Relaxed structures: NbW2MoS8

Biaxial strain was applied to NbW2MoS8 in the (0001) plane. Positive strain is tensile. The atoms and the rest of the lattice relaxed, so that the only stress is the imposed one.

NbW2MoS8 (P3m1), -2% biaxial strain in the (0001) plane, relaxed in PBE+D3(BJ) (GPAW):
{"group": "P3m1", "cell": {"a": 3.123, "c": 24.184}, "sites": [["Mo", "1c", "2/3", "1/3", 0.3746], ["Nb", "1b", "1/3", "2/3", 0.1254], ["S", "1b", "1/3", "2/3", 0.3095], ["S", "1b", "1/3", "2/3", 0.4396], ["S", "1b", "1/3", "2/3", 0.8098], ["S", "1b", "1/3", "2/3", 0.9409], ["S", "1c", "2/3", "1/3", 0.0581], ["S", "1c", "2/3", "1/3", 0.1927], ["S", "1c", "2/3", "1/3", 0.5591], ["S", "1c", "2/3", "1/3", 0.6902], ["W", "1b", "1/3", "2/3", 0.6247], ["W", "1c", "2/3", "1/3", 0.8754]]}

NbW2MoS8 (P3m1), -3% biaxial strain in the (0001) plane, relaxed in PBE+D3(BJ) (GPAW):
{"group": "P3m1", "cell": {"a": 3.091, "c": 24.268}, "sites": [["Mo", "1c", "2/3", "1/3", 0.3745], ["Nb", "1b", "1/3", "2/3", 0.1255], ["S", "1b", "1/3", "2/3", 0.3092], ["S", "1b", "1/3", "2/3", 0.4398], ["S", "1b", "1/3", "2/3", 0.8096], ["S", "1b", "1/3", "2/3", 0.9412], ["S", "1c", "2/3", "1/3", 0.0579], ["S", "1c", "2/3", "1/3", 0.193], ["S", "1c", "2/3", "1/3", 0.5588], ["S", "1c", "2/3", "1/3", 0.6905], ["W", "1b", "1/3", "2/3", 0.6247], ["W", "1c", "2/3", "1/3", 0.8754]]}

NbW2MoS8 (P3m1), -3% biaxial strain in the (0001) plane, other dimensions held, relaxed in PBE+D3(BJ) (GPAW):
{"group": "P3m1", "cell": {"a": 3.091, "c": 24.037}, "sites": [["Mo", "1c", "2/3", "1/3", 0.3745], ["Nb", "1b", "1/3", "2/3", 0.1254], ["S", "1b", "1/3", "2/3", 0.3087], ["S", "1b", "1/3", "2/3", 0.4404], ["S", "1b", "1/3", "2/3", 0.809], ["S", "1b", "1/3", "2/3", 0.9418], ["S", "1c", "2/3", "1/3", 0.0573], ["S", "1c", "2/3", "1/3", 0.1935], ["S", "1c", "2/3", "1/3", 0.5583], ["S", "1c", "2/3", "1/3", 0.6911], ["W", "1b", "1/3", "2/3", 0.6247], ["W", "1c", "2/3", "1/3", 0.8754]]}
